Relaxed structures: Ta2VO6

In Ta2VO6, one O atom in 24 (site 2 of 2) was replaced by P, Cl or Se. All runs used one cell of 36 atoms, in which the atoms and the lattice relaxed.

P substituting for O (site 2 of 2) in Ta2VO6 (P42/mnm), 1 in 24, spin-polarized, not the ground state, relaxed in r2SCAN:
36
Lattice="-4.7653 4.7294 -0.007 -4.8412 -4.8043 0.0032 4.807 0.0277 9.2361" pbc="T T T"
O -6.308 -1.547 0.024
Ta -2.218 -2.498 1.444
O -3.731 -0.807 1.385
O -1.077 0.815 1.544
O -5.751 0.811 1.642
Ta -2.418 2.174 1.58
O -3.825 3.723 1.578
O -6.335 -1.492 2.946
O -1.5 -1.449 2.999
O -3.394 1.317 3.002
P -3.881 -2.893 3.104
Ta -4.649 -0.418 3.051
Ta 0.002 -0.254 3.055
O 0.901 -0.936 4.625
O -5.671 0.757 4.557
V -2.4 2.311 4.602
V -2.275 -2.385 4.715
O -1.034 0.753 4.695
O -3.711 -0.802 4.767
Ta -4.849 0.046 6.159
Ta -0.006 0.121 6.176
O 1.472 1.442 6.247
O -1.362 3.326 6.186
O -1.323 -1.439 6.325
O -3.414 1.463 6.251
O -1.013 -3.803 7.648
O -3.813 -0.954 7.588
O 0.992 -0.904 7.635
O -0.959 0.976 7.62
Ta -2.411 2.451 7.612
Ta -2.399 -2.313 7.703
O -1.417 3.295 9.142
V -4.773 -0.026 9.204
V -0.007 0.008 9.2
O -3.223 1.454 9.169
O 1.449 1.537 9.193

P substituting for O (site 2 of 2) in Ta2VO6 (P42/mnm), 1 in 24, spin-polarized, not the ground state, relaxed in PBEsol:
36
Lattice="-4.7404 4.7124 -0.001 -4.8252 -4.7963 -0.0041 4.7876 0.045 9.1102" pbc="T T T"
O -6.267 -1.536 0.031
O -3.694 -0.818 1.341
Ta -2.23 -2.497 1.433
O -1.052 0.813 1.49
O -3.796 3.711 1.513
O -5.708 0.794 1.612
Ta -2.401 2.208 1.557
O -6.313 -1.498 2.945
O -1.483 -1.469 3.008
Ta -4.618 -0.389 3.002
Ta -0.017 -0.218 2.981
O -3.357 1.308 2.996
P -3.893 -2.855 3.102
O 0.92 -0.927 4.544
O -5.657 0.782 4.47
V -2.392 2.31 4.539
V -2.262 -2.382 4.648
O -1.06 0.78 4.626
O -3.677 -0.813 4.723
Ta -4.835 0.053 6.077
Ta 0.002 0.102 6.088
O 1.478 1.444 6.134
O -3.415 1.483 6.122
O -1.37 3.331 6.059
O -1.312 -1.435 6.21
O -3.806 -0.936 7.511
O -0.963 0.986 7.533
Ta -2.388 2.437 7.506
O -1.003 -3.791 7.592
Ta -2.398 -2.318 7.586
O 0.982 -0.894 7.571
O -1.383 3.305 9.023
V -4.756 -0.031 9.082
V -0.004 0.025 9.063
O -3.234 1.426 9.055
O 1.428 1.531 9.066

P substituting for O (site 2 of 2) in Ta2VO6 (P42/mnm), 1 in 24, spin-polarized, not the ground state, relaxed in HSE06:
36
Lattice="-4.7914 4.7335 -0.0091 -4.8508 -4.7914 0.0067 4.8236 0.0139 9.2504" pbc="T T T"
O -6.325 -1.522 0.014
O -3.807 -0.795 1.347
Ta -2.212 -2.503 1.437
O -5.776 0.823 1.612
O -1.099 0.836 1.573
Ta -2.43 2.176 1.588
O -3.837 3.732 1.625
O -6.348 -1.469 2.931
O -1.516 -1.414 2.958
O -3.423 1.307 2.973
P -3.897 -2.861 3.075
Ta -4.678 -0.405 3.079
Ta -0.009 -0.244 3.063
O 0.883 -0.928 4.638
O -5.669 0.729 4.566
V -2.415 2.314 4.608
V -2.281 -2.375 4.724
O -1.015 0.753 4.716
O -3.739 -0.799 4.765
Ta -4.854 0.043 6.18
Ta -0.006 0.112 6.175
O -1.362 3.317 6.231
O -3.412 1.443 6.292
O 1.473 1.416 6.279
O -1.319 -1.425 6.368
O -1.016 -3.793 7.629
O -3.816 -0.971 7.574
Ta -2.424 2.455 7.633
Ta -2.411 -2.32 7.7
O 0.994 -0.918 7.659
O -0.922 0.957 7.667
V -4.786 -0.017 9.223
V -0.02 -0.032 9.231
O -3.207 1.457 9.173
O 1.456 1.528 9.211
O -1.457 3.292 9.162

Cl substituting for O (site 2 of 2) in Ta2VO6 (P42/mnm), 1 in 24, spin-polarized, not the ground state, relaxed in r2SCAN:
36
Lattice="-4.7449 4.7449 0 -4.9008 -4.9008 0.0117 4.8119 0.067 9.1383" pbc="T T T"
V -4.8 -0.055 0.013
O -3.268 1.477 0.025
O -6.355 -1.61 0.075
Ta -2.37 -2.37 1.189
O -3.795 -1.018 1.579
O -1.034 0.876 1.643
O -5.763 0.95 1.579
Ta -2.363 2.382 1.599
O -3.869 3.711 1.643
O -1.603 -1.603 3.03
O -6.251 -1.506 2.958
Ta -0.3 -0.3 3.045
Ta -4.8 -0.055 3.017
O -3.379 1.366 2.982
Cl -3.488 -3.488 3.087
O 0.805 -0.974 4.582
O -3.899 -0.945 4.561
O -5.69 0.846 4.561
O -0.974 0.805 4.582
V -2.38 2.365 4.602
V -2.39 -2.39 4.796
Ta -4.817 -0.072 6.117
Ta 0.016 0.016 6.142
O -3.394 1.351 6.114
O -1.34 3.404 6.086
O 1.441 1.441 6.224
O -1.402 -1.402 6.299
O -1.029 -3.836 7.535
O -3.836 -1.029 7.535
Ta -2.365 2.38 7.502
O 0.985 -0.952 7.564
O -0.952 0.985 7.564
Ta -2.449 -2.449 7.657
O -1.328 3.416 9.002
V -4.798 -0.053 9.128
O -3.344 1.401 9.091

Cl substituting for O (site 2 of 2) in Ta2VO6 (P42/mnm), 1 in 24, spin-polarized, not the ground state, relaxed in PBEsol:
36
Lattice="-4.7321 4.7321 0 -4.8831 -4.8831 0.016 4.7925 0.0604 8.9956" pbc="T T T"
V -4.784 -0.052 0.017
O -3.286 1.446 0.031
O -6.309 -1.577 0.086
Ta -2.373 -2.373 1.157
O -3.793 -1.01 1.532
O -5.742 0.939 1.532
O -1.015 0.878 1.561
Ta -2.363 2.369 1.592
O -3.854 3.717 1.561
Cl -3.478 -3.478 3.04
O -1.616 -1.616 3.024
O -6.241 -1.509 2.98
Ta -0.305 -0.305 2.974
Ta -4.797 -0.065 2.975
O -3.362 1.37 2.985
O -3.865 -0.966 4.502
O 0.829 -0.987 4.498
O -0.987 0.829 4.498
O -5.698 0.867 4.502
V -2.374 2.358 4.556
V -2.39 -2.39 4.735
O -1.341 3.392 5.939
Ta -4.802 -0.07 6.038
Ta 0.017 0.017 6.049
O -3.382 1.351 5.969
O 1.438 1.438 6.094
O -1.403 -1.403 6.167
Ta -2.357 2.375 7.396
O -1.017 -3.827 7.467
O -3.827 -1.017 7.467
O 0.975 -0.946 7.487
O -0.946 0.975 7.487
Ta -2.438 -2.438 7.551
O -3.378 1.355 8.932
O -1.295 3.437 8.858
V -4.79 -0.058 8.98

Se substituting for O (site 2 of 2) in Ta2VO6 (P42/mnm), 1 in 24, spin-polarized, not the ground state, relaxed in r2SCAN:
36
Lattice="-4.7437 4.7437 0 -4.9214 -4.9214 0.0154 4.818 0.0743 9.2068" pbc="T T T"
V -4.883 -4.883 0.015
O -6.381 -1.637 0.084
Ta -2.313 -2.313 1.311
O -3.775 -0.947 1.581
O -1.131 0.803 1.637
O -5.691 0.968 1.581
Ta -2.37 2.374 1.576
O -3.941 3.613 1.637
O -6.272 -1.528 2.944
Ta -4.792 -0.048 3.025
O -3.385 1.359 3.028
Se -3.514 -3.514 3.1
O -1.61 -1.61 3.053
Ta -0.262 -0.262 3.089
O -3.901 -0.928 4.63
O -5.671 0.843 4.63
V -2.385 2.358 4.568
O 0.76 -1.033 4.662
O -1.033 0.76 4.662
V -2.395 -2.395 4.849
O -1.358 3.386 6.145
Ta -4.845 -0.101 6.16
Ta -0.001 -0.001 6.183
O -3.387 1.357 6.192
O 1.44 1.44 6.287
O -1.407 -1.407 6.394
Ta -2.382 2.362 7.49
O -1.023 -3.851 7.596
O -3.851 -1.023 7.596
O 0.989 -0.959 7.616
O -0.959 0.989 7.616
Ta -2.473 -2.473 7.701
O -1.391 3.353 9.025
V 0.021 0.021 9.201
O -3.234 1.51 9.158
O 1.545 1.545 9.196

Se substituting for O (site 2 of 2) in Ta2VO6 (P42/mnm), 1 in 24, spin-polarized, not the ground state, relaxed in PBEsol:
36
Lattice="-4.7271 4.7271 0 -4.8996 -4.8996 0.0151 4.7989 0.0718 9.0644" pbc="T T T"
O -6.329 -1.602 0.096
Ta -2.319 -2.319 1.261
O -3.77 -0.938 1.527
O -5.665 0.957 1.527
O -1.105 0.807 1.556
Ta -2.374 2.353 1.574
O -3.921 3.622 1.556
O -6.257 -1.53 2.967
Ta -0.274 -0.274 2.999
Ta -4.795 -0.068 2.986
O -3.364 1.363 3.015
Se -3.499 -3.499 3.074
O -1.626 -1.626 3.055
V -2.38 2.348 4.529
O 0.785 -1.045 4.577
O -3.859 -0.945 4.558
O -1.045 0.785 4.577
O -5.672 0.868 4.558
V -2.392 -2.392 4.784
O -3.376 1.351 6.039
O -1.346 3.381 5.986
Ta -4.81 -0.083 6.078
Ta 0.009 0.009 6.077
O 1.441 1.441 6.164
O -1.402 -1.402 6.264
Ta -2.355 2.372 7.362
O -1.008 -3.835 7.526
O -3.835 -1.008 7.526
O 0.98 -0.954 7.542
O -0.954 0.98 7.542
Ta -2.449 -2.449 7.596
O -1.344 3.383 8.866
O -3.272 1.455 9.035
V -4.791 -0.064 9.068
V 0.021 0.021 9.056
O 1.511 1.511 9.065

Se substituting for O (site 2 of 2) in Ta2VO6 (P42/mnm), 1 in 24, spin-polarized, not the ground state, relaxed in HSE06:
36
Lattice="-4.7457 4.7457 0 -4.9282 -4.9282 0.016 4.8219 0.0762 9.2328" pbc="T T T"
V -4.893 -4.893 0.018
O -6.402 -1.656 0.079
Ta -2.321 -2.321 1.322
O -3.779 -0.957 1.601
O -5.703 0.967 1.601
Ta -2.363 2.383 1.581
O -1.134 0.811 1.667
O -3.935 3.612 1.667
O -6.272 -1.526 2.923
O -1.604 -1.604 3.039
Ta -4.787 -0.041 3.033
O -3.395 1.351 3.019
Se -3.519 -3.519 3.106
Ta -0.263 -0.263 3.109
O -3.921 -0.922 4.639
O -5.667 0.825 4.639
V -2.387 2.359 4.581
O 0.749 -1.022 4.677
O -1.022 0.749 4.677
V -2.392 -2.392 4.86
Ta -4.861 -0.116 6.173
Ta -0.001 -0.001 6.203
O -3.391 1.355 6.235
O -1.357 3.389 6.185
O 1.44 1.44 6.323
O -1.405 -1.405 6.434
Ta -2.391 2.354 7.519
O -1.034 -3.857 7.592
O -3.857 -1.034 7.592
O 0.995 -0.96 7.609
O -0.96 0.995 7.609
Ta -2.479 -2.479 7.723
O -1.407 3.339 9.063
V 0.023 0.023 9.226
O -3.224 1.522 9.174
O 1.563 1.563 9.22
